Relaxed structures: PrFe2

In PrFe2, every Pr atom was replaced by La or Gd. Each began in the structure of PrFe2, and the atoms and the lattice relaxed within its symmetry.

PrFe2 (Fd-3m), spin-polarized, relaxed in PBEsol (VASP) (doubtful):
{"group": "Fd-3m", "origin": 2, "cell": {"a": 7.028}, "sites": [["Fe", "16d", 0, 0, 0.5], ["Pr", "8a", 0.125, 0.125, 0.125]]}

PrFe2 (Fd-3m), spin-polarized, relaxed in r2SCAN (our DFT code) (doubtful):
{"group": "Fd-3m", "origin": 2, "cell": {"a": 7.353}, "sites": [["Fe", "16d", 0, 0, 0.5], ["Pr", "8a", 0.125, 0.125, 0.125]]}

LaFe2 (Fd-3m), spin-polarized, relaxed in rVV10+U (our DFT code):
{"group": "Fd-3m", "origin": 2, "cell": {"a": 7.506}, "sites": [["Fe", "16d", 0, 0, 0.5], ["La", "8a", 0.125, 0.125, 0.125]]}

GdFe2 (Fd-3m), spin-polarized, not the ground state, relaxed in rVV10+U (our DFT code):
{"group": "Fd-3m", "origin": 2, "cell": {"a": 7.314}, "sites": [["Fe", "16d", 0, 0, 0.5], ["Gd", "8a", 0.125, 0.125, 0.125]]}
